Monoclinic Pt2ZrGeN4 from first principles

Pt2ZrGeN4 was modelled from Sn2ZrGeN4 (Cm; itself made from SnGeN2 by substitution) by replacing Sn by Pb, then replacing Pb by Pt.

We optimised the atoms and lattice with plane-wave PBEsol in VASP, keeping the symmetry. We then ran r2SCAN (VASP) on the result.

Computing times, on virtual CPUs of a shared server
Method | k-points | One run
PBEsol (VASP) | 8×8×9 | 2.5 min on 4 CPUs
r2SCAN (VASP) | 8×8×9 | 4.6 min on 6 CPUs
One run is the wall time to compute the 8-atom cell from scratch, at fixed geometry with those k-points, plus any analysis of its bands, orbitals and charges, which differs between methods.

A machine-learned potential finds that this structure, once disturbed, distorts and gains at least 266 meV per atom. The density of states is a broadened average over interpolated bands, and can be 20% or more from the value at the Fermi level itself.

The crystal is monoclinic (Cm). Its primitive cell in extended XYZ format, in Å:
8
Lattice="-2.9771 2.6148 -3.4013 2.9771 2.6148 -3.4013 0 -5.3408 0.0389" pbc="T T T"
N 0 -1.796 -4.372
N 0 0.566 -2.379
N -1.292 0.967 -5.112
N 1.292 0.967 -5.112
Ge 0 -0.01 -4.135
Zr 0 -2.746 -2.587
Pt 0 -0.789 -0.76
Pt 0 2.342 -5.979

Method | Formation energy (eV/atom) | Volume per atom (Å³) | Density of states at E_F (states/eV per atom)
PBEsol | 0.280 | 13.44 | 0.48
r2SCAN | n/a | n/a | 0.39

It has no band gap in PBEsol, and the states at the Fermi level are mainly Pt d and N p. Local-orbital optB88-vdW in the program SIESTA disagrees on the formation energy, giving 0.096 eV/atom. The machine-learned potential MACE-MPA-0 has no result, as it relaxes the crystal to another structure.

In PBEsol it is unstable against its elements.